Computed properties of In6GaNAs6 (R3m)

In6GaNAs6 was derived from In6GaPAs6 (R3m; itself made from InAs by substitution) by replacing P by N.

Method
VASP relaxed the cell in r2SCAN, with PBE PAW potentials (N, Ga_d, As, In_d), a 520 eV cutoff, Gaussian smearing of 0.1 eV. A copy was also relaxed with PBEsol (VASP) and the machine-learned potential PET-OMat-S.

Computing times, on virtual CPUs of a shared Intel Xeon server
Method | k-points | One run
r2SCAN (VASP) | 9×9×9 | 6.4 min on 16 CPUs
PBEsol (VASP) | 9×9×9 | 3.5 min on 16 CPUs
PET-OMat-S | n/a | under 1 s on 1 CPU
One run is the wall time to compute the 14-atom cell from scratch, at fixed geometry with those k-points, plus any analysis of its bands, orbitals and charges, which differs between methods.

A machine-learned potential finds that this structure, once disturbed, distorts and gains at least 77 meV per atom. The density of states is a broadened average over interpolated bands, and can be 20% or more from the value at the Fermi level itself.

Properties
Property | Method and value
Formation energy (eV/atom) | r2SCAN gives −0.178, PBEsol gives −0.019, PET-OMat-S gives −0.049
Volume per atom (Å³) | r2SCAN gives 26.11, PBEsol gives 25.85, PET-OMat-S gives 27.18
Density of states within 0.4 eV of E_F (states/eV per atom) | r2SCAN gives 0.09, PBEsol gives 0.11

It has no band gap in r2SCAN.

Stability
At 0 K, PET-OMat-S finds it unstable, with imaginary vibration at the zone centre (down to 99i cm⁻¹).

Structure
The crystal is trigonal (R3m). Its primitive cell in POSCAR format:
In6GaNAs6
1.0
4.1974 0 0
-2.0987 -3.635 0
0 2.4234 -23.9533
N Ga As In
1 1 6 6
Direct
0.8587 0.7173 0.576
0.5314 0.0628 0.5941
0.9983 0.9965 0.9948
0.7149 0.4297 0.1446
0.4315 0.863 0.2944
0.1481 0.2962 0.4442
0.5654 0.1308 0.6962
0.2817 0.5633 0.845
0.6783 0.3565 0.0348
0.3949 0.7899 0.1848
0.1117 0.2235 0.3352
0.8287 0.6574 0.4861
0.245 0.4899 0.7349
0.9616 0.9232 0.8849